FeCo3PtNi3 (P-4m2)

The starting structure is that of Ni3Fe (Pm-3m), with 1/2 of the Fe replaced by Pt and 1/2 of the Ni replaced by Co in one ordered arrangement.

Structure relaxed by PBEsol in the program VASP. Relaxed separately: the machine-learned potential MACE-MPA-0.

Computing times, on virtual CPUs of a shared Intel Xeon (Granite Rapids) server
Method | k-points | One run
PBEsol (VASP) | 11×11×6 | 3.6 min on 4 CPUs
MACE-MPA-0 | n/a | under 1 s on 1 CPU
One run is the wall time to compute the 8-atom cell from scratch, at fixed geometry with those k-points, plus any analysis of its bands, orbitals and charges, which differs between methods.

The density of states is a broadened average over interpolated bands, and can be 20% or more from the value at the Fermi level itself. The spins were started parallel, and another order may lie lower.

The crystal is tetragonal, P-4m2 (No. 115), with a = 3.574 Å, c = 6.974 Å. Its sites are Fe 1d (0, 0, 1/2); Co 2g (1/2, 0, 0.258), 1b (1/2, 1/2, 0); Ni 2g (0, 1/2, 0.259), 1c (1/2, 1/2, 1/2); Pt 1a (0, 0, 0).

Property | PBEsol | MACE-MPA-0
Formation energy (eV/atom) | −0.036 | −0.041
Spin moment per atom (μB) | 1.24 | n/a
Volume per atom (Å³) | 11.13 | 11.79
Bulk modulus (GPa) | n/a | 208
Density of states at E_F (states/eV per atom) | 1.02 | n/a

It has no band gap in PBEsol, and the states at the Fermi level are mainly Co d and Ni d.

At 0 K, MACE-MPA-0 finds no imaginary vibration in a supercell of 32 atoms.